Computed properties of Ti3NbPdPt (I4/mmm)

This crystal was modelled from Ti3NbPd2 (P4/mmm) by replacing 50% of the Pd by Pt in an ordered pattern.

Our DFT code relaxed the cell in r2SCAN, with our DFT code's soft PAW datasets, plane waves to 500 eV, Gaussian smearing of 0.1 eV. That geometry also served for all-electron WC+SOC (FLEUR). A copy was also relaxed with the hybrid HSE06 (our DFT code) and PBEsol (our DFT code).

Computing times, on virtual CPUs of a shared AMD EPYC server
Method | k-points | One run
r2SCAN (our DFT code) | 7×7×7 | 81 s on 1 CPU
r2SCAN (VASP) | 7×7×7 | not given
PBEsol (our DFT code) | 7×7×7 | 60 s on 1 CPU
WC+SOC (FLEUR) | 7×7×7 | not given
TPSS (VASP) | 7×7×7 | not given
HSE06 (our DFT code) | 7×7×7 | 54 s on 16 CPUs
PBEsol+DMFT (w2dynamics) | 8×8×8 | not given
One run is the wall time to compute the 12-atom cell from scratch, at fixed geometry with those k-points, plus any analysis of its bands, orbitals and charges, which differs between methods. DMFT's k-points and times are for primitive cells, which can have fewer atoms, and one run covers its bands and all the iterations of its loop.

HSE06 tends to make a metal's bands too wide and its moments too large, so a GGA is often nearer to measurement. The density of states is a broadened average over interpolated bands, and can be 20% or more from the value at the Fermi level itself.

Property | Method and value
Formation energy (eV/atom) | r2SCAN gives −0.537, HSE06 gives −0.556, PBEsol gives −0.520
Volume per atom (Å³) | r2SCAN gives 16.10, HSE06 gives 16.04, PBEsol gives 15.71
Density of states within 0.4 eV of E_F (states/eV per atom) | r2SCAN gives 1.10, HSE06 gives 0.80, PBEsol gives 1.15, WC+SOC gives 1.19

It has no band gap in r2SCAN. It has none in HSE06 either. GAM in the program VASP disagrees on the formation energy, giving −0.357 eV/atom. Dynamical mean-field theory (PBEsol+DMFT in w2dynamics; U = 3 eV and J = 0.48 eV on Nb d; U = 5.1 eV and J = 0.7 eV on Pd d; U = 3.7 eV and J = 0.57 eV on Ti d) describes the paramagnet at 600 K. Such results depend on U and J. The paramagnet is a Fermi liquid. It has a mass enhancement of 1.2 and no large unscreened d moment.

At 0 K, r2SCAN finds it unstable, with imaginary vibration at the zone centre (down to 48i cm⁻¹).

The crystal is tetragonal (I4/mmm). Its primitive cell in extended XYZ format, in Å:
12
Lattice="-3.2283 3.2283 0 -3.2283 -3.2283 0 3.2283 0 9.2695" pbc="T T T"
Ti 0 0 0
Ti -3.228 0 0
Ti 0 0 3.077
Ti -3.228 0 3.077
Ti 0 0 6.193
Ti -3.228 0 6.193
Nb -1.614 -1.614 4.635
Nb -1.614 1.614 4.635
Pt -1.614 -1.614 1.43
Pt -1.614 -1.614 7.839
Pd -1.614 1.614 1.49
Pd -1.614 1.614 7.779